Crystal record: K3LiNb4O12 (R3m)

This crystal was built from LiTaO3 (R3c) by replacing Ta by Nb, then replacing 75% of the Li by K in an ordered pattern.

We optimised the atoms and lattice with plane-wave PBEsol in Quantum ESPRESSO, keeping the symmetry. For comparison we relaxed it with the machine-learned potential MACE-MPA-0.

Computing times, on virtual CPUs of a shared server
Method | k-points | One run
PBEsol (Quantum ESPRESSO) | 5×5×5 | 4.1 min on 8 CPUs
MACE-MPA-0 | n/a | 1.8 s on 1 CPU
One run is the wall time to compute the 20-atom cell from scratch, at fixed geometry with those k-points, plus any analysis of its bands, orbitals and charges, which differs between methods.

Property | PBEsol | MACE-MPA-0
Band gap (eV) | 2.28 | n/a
Formation energy (eV/atom) | −2.601 | −2.586
Volume per atom (Å³) | 12.71 | 13.55
Harmonic-mean electron mass (m_e) | 0.756 | n/a
Harmonic-mean hole mass (m_e) | 1.56 | n/a

In PBEsol the gap is direct in this ordered cell; the valence edge is mainly O p; the conduction edge is mainly Nb d.

At 0 K, MACE-MPA-0 finds it unstable against strain. Its PBEsol energy of mixing from LiNbO3 and KNbO3 in the R3c structure is +28 meV/atom.

data_K3LiNb4O12
_symmetry_space_group_name_H-M 'R3m'
_symmetry_Int_Tables_number 160
_cell_length_a 5.622
_cell_length_b 5.622
_cell_length_c 27.853
_cell_angle_alpha 90
_cell_angle_beta 90
_cell_angle_gamma 120
loop_
_atom_site_label
_atom_site_fract_x
_atom_site_fract_y
_atom_site_fract_z
K1 0 0 0.8747
K2 0 0 0.3754
K3 0 0 0.626
Li1 0 0 0.0963
O1 0.3264 0.1632 0.0483
O2 0.1682 0.3364 0.213
O3 0.5002 0.0005 0.1294
O4 0.3327 0.1663 0.2961
Nb1 0 0 0.4977
Nb2 0 0 0.9966
Nb3 0 0 0.7501
Nb4 0 0 0.2461

Li has 3 O at 2.08 Å.